Relaxed structures: Cu2ZnSnSe3Te

In Cu2ZnSnSe3Te, one Te atom in 4 was replaced by P or As. All runs used one cell of 32 atoms, in which the atoms and the lattice relaxed.

Cu2ZnSnSe3Te (Cm), relaxed in HSE06:
{"group": "Cm", "cell": {"a": 8.272, "b": 8.188, "c": 7.151, "beta": 125.08}, "sites": [["Cu", "4b", 0.4991, 0.2639, 0.9989], ["Se", "2a", 0.1346, 0, 0.2532], ["Se", "4b", 0.1376, 0.2544, 0.7759], ["Sn", "2a", 0.0157, 0, 0.5152], ["Te", "2a", 0.1106, 0.5, 0.2381], ["Zn", "2a", 0.0013, 0.5, 0.5215]]}

P substituting for Te in Cu2ZnSnSe3Te (Cm), 1 in 4, relaxed in r2SCAN:
32
Lattice="-8.1658 0 -0.0034 4.0719 8.0859 -5.7819 4.0719 -8.0859 -5.7819" pbc="T T T"
Zn 2.105 0 -8.823
Sn 6.032 0 -8.787
Se -0.1 -4.061 -7.197
Se 3.98 0 -7.209
Se -0.1 4.061 -7.197
Te 4.166 -4.04 -7.135
Te 0.081 0 -7.14
Te 4.166 4.04 -7.135
Cu -0.011 -6.18 -5.985
Cu -0.011 6.18 -5.985
Cu -4.091 -6.202 -5.778
Cu -4.092 -1.911 -5.752
Cu -4.092 1.911 -5.752
Cu -4.091 6.202 -5.778
Cu -0.012 -2.136 -5.739
Cu -0.012 2.136 -5.739
Se -2.011 -6.141 -4.561
Se 2.005 -6.012 -4.553
Se 2.005 6.012 -4.553
Se -2.011 6.141 -4.561
Se 2.044 -2.048 -4.462
Se -2.054 -1.927 -4.465
Se -2.054 1.927 -4.465
Se 2.044 2.048 -4.462
Sn -2.119 -4.058 -2.999
Zn 2.121 -4.049 -3.036
Zn 2.121 4.049 -3.036
Sn -2.119 4.058 -2.999
Sn -6.008 0 -2.809
Zn -2.187 0 -2.832
Se -0.082 0 -1.459
P -3.991 0 -1.354

P substituting for Te in Cu2ZnSnSe3Te (Cm), 1 in 4, relaxed in PBEsol:
32
Lattice="-8.1096 0 -0.0024 4.0445 8.052 -5.7215 4.0445 -8.052 -5.7215" pbc="T T T"
Zn 2.092 0 -8.735
Sn 5.987 0 -8.698
Se -0.116 -4.039 -7.094
Se 3.937 0 -7.109
Se -0.116 4.039 -7.094
Te 4.147 -4.025 -7.046
Te 0.092 0 -7.049
Te 4.147 4.025 -7.046
Cu -0.003 -6.135 -5.918
Cu -0.003 6.135 -5.918
Cu -4.059 -6.176 -5.715
Cu -0.012 -2.125 -5.675
Cu -4.063 -1.903 -5.692
Cu -4.063 1.903 -5.692
Cu -0.012 2.125 -5.675
Cu -4.059 6.176 -5.715
Se -1.989 -6.129 -4.54
Se 1.994 -5.973 -4.531
Se 1.994 5.973 -4.531
Se -1.989 6.129 -4.54
Se 2.031 -2.049 -4.432
Se -2.039 -1.902 -4.435
Se -2.039 1.902 -4.435
Se 2.031 2.049 -4.432
Sn -2.112 -4.044 -2.97
Zn 2.108 -4.036 -3.007
Sn -2.112 4.044 -2.97
Zn 2.108 4.036 -3.007
Sn -5.961 0 -2.774
Zn -2.172 0 -2.804
Se -0.095 0 -1.428
P -3.951 0 -1.309

P substituting for Te in Cu2ZnSnSe3Te (Cm), 1 in 4, relaxed in HSE06:
32
Lattice="-8.2154 0 -0.0082 4.0932 8.0753 -5.8341 4.0932 -8.0753 -5.8341" pbc="T T T"
Zn 2.114 0 -8.897
Sn 6.072 0 -8.856
Se -0.081 -4.067 -7.307
Se 4.023 0 -7.311
Se -0.081 4.067 -7.307
Te 4.173 -4.038 -7.218
Te 0.06 0 -7.225
Te 4.173 4.038 -7.218
Cu -0.02 -6.172 -6.02
Cu -0.02 6.172 -6.02
Cu -4.127 -6.204 -5.828
Cu -0.01 -2.146 -5.795
Cu -4.119 -1.907 -5.804
Cu -4.119 1.907 -5.804
Cu -0.01 2.146 -5.795
Cu -4.127 6.204 -5.828
Se -2.04 -6.108 -4.573
Se 2.009 -6.025 -4.567
Se 2.009 6.025 -4.567
Se -2.04 6.108 -4.573
Se -2.066 -1.95 -4.496
Se 2.054 -2.025 -4.489
Se -2.066 1.95 -4.496
Se 2.054 2.025 -4.489
Zn 2.128 -4.037 -3.063
Zn 2.128 4.037 -3.063
Sn -2.118 -4.047 -3.022
Sn -2.118 4.047 -3.022
Sn -6.058 0 -2.852
Zn -2.196 0 -2.871
Se -0.063 0 -1.504
P -4.042 0 -1.41

As substituting for Te in Cu2ZnSnSe3Te (Cm), 1 in 4, relaxed in r2SCAN:
32
Lattice="-8.1948 0 -0.005 4.0852 8.0961 -5.7967 4.0852 -8.0961 -5.7967" pbc="T T T"
Zn 2.111 0 -8.841
Sn 6.05 0 -8.802
Se -0.109 -4.062 -7.226
Te 4.173 -4.048 -7.161
Te 0.078 0 -7.162
Se 3.99 0 -7.231
Te 4.173 4.048 -7.161
Se -0.109 4.062 -7.226
Cu -0.01 -6.092 -5.912
Cu -0.01 6.092 -5.912
Cu -4.106 -6.21 -5.804
Cu -0.015 -2.141 -5.769
Cu -4.115 -1.916 -5.777
Cu -4.115 1.916 -5.777
Cu -0.015 2.141 -5.769
Cu -4.106 6.21 -5.804
Se -2.034 -6.144 -4.562
Se 2.031 -6.014 -4.551
Se 2.031 6.014 -4.551
Se -2.034 6.144 -4.562
Se 2.042 -2.054 -4.49
Se -2.064 -1.941 -4.504
Se -2.064 1.941 -4.504
Se 2.042 2.054 -4.49
Sn -2.131 -4.054 -3.006
Zn 2.119 -4.041 -3.043
Zn 2.119 4.041 -3.043
Sn -2.131 4.054 -3.006
Zn -2.131 0 -2.897
Sn -6.05 0 -2.844
Se -0.079 0 -1.472
As -3.972 0 -1.326

As substituting for Te in Cu2ZnSnSe3Te (Cm), 1 in 4, relaxed in PBEsol:
32
Lattice="-8.1385 0 -0.0051 4.057 8.0635 -5.7363 4.057 -8.0635 -5.7363" pbc="T T T"
Zn 2.098 0 -8.754
Sn 6.004 0 -8.713
Se -0.126 -4.04 -7.123
Te 4.152 -4.033 -7.072
Te 0.088 0 -7.072
Se 3.946 0 -7.13
Se -0.126 4.04 -7.123
Te 4.152 4.033 -7.072
Cu -0.002 -6.052 -5.844
Cu -0.002 6.052 -5.844
Cu -4.073 -6.185 -5.743
Cu -0.016 -2.129 -5.704
Cu -4.088 -1.909 -5.719
Cu -4.088 1.909 -5.719
Cu -0.016 2.129 -5.704
Cu -4.073 6.185 -5.743
Se -2.012 -6.134 -4.541
Se 2.02 -5.976 -4.527
Se 2.027 -2.055 -4.461
Se -2.052 -1.917 -4.476
Se -2.052 1.917 -4.476
Se 2.027 2.055 -4.461
Se 2.02 5.976 -4.527
Se -2.012 6.134 -4.541
Sn -2.125 -4.041 -2.977
Zn 2.107 -4.027 -3.012
Sn -2.125 4.041 -2.977
Zn 2.107 4.027 -3.012
Zn -2.115 0 -2.874
Sn -6.003 0 -2.81
Se -0.093 0 -1.44
As -3.93 0 -1.282

As substituting for Te in Cu2ZnSnSe3Te (Cm), 1 in 4, relaxed in HSE06:
32
Lattice="-8.2465 0 -0.0081 4.1088 8.0818 -5.8521 4.1088 -8.0818 -5.8521" pbc="T T T"
Zn 2.123 0 -8.915
Sn 6.091 0 -8.873
Se -0.087 -4.08 -7.343
Se 4.037 0 -7.336
Se -0.087 4.08 -7.343
Te 4.182 -4.041 -7.248
Te 0.056 0 -7.249
Te 4.182 4.041 -7.248
Cu 4.107 -6.207 -5.851
Cu -0.017 -6.08 -5.937
Cu -0.017 6.08 -5.937
Cu 4.107 6.207 -5.851
Cu -0.013 -2.158 -5.832
Cu -4.142 -1.911 -5.828
Cu -4.142 1.911 -5.828
Cu -0.013 2.158 -5.832
Se -2.065 -6.109 -4.571
Se 2.04 -6.028 -4.567
Se 2.04 6.028 -4.567
Se -2.065 6.109 -4.571
Se -2.075 -1.963 -4.536
Se 2.052 -2.03 -4.522
Se -2.075 1.963 -4.536
Se 2.052 2.03 -4.522
Zn 2.123 -4.026 -3.074
Zn 2.123 4.026 -3.074
Sn -2.126 -4.038 -3.03
Sn -2.126 4.038 -3.03
Sn -6.107 0 -2.89
Zn -2.135 0 -2.938
Se -0.06 0 -1.52
As -4.019 0 -1.379
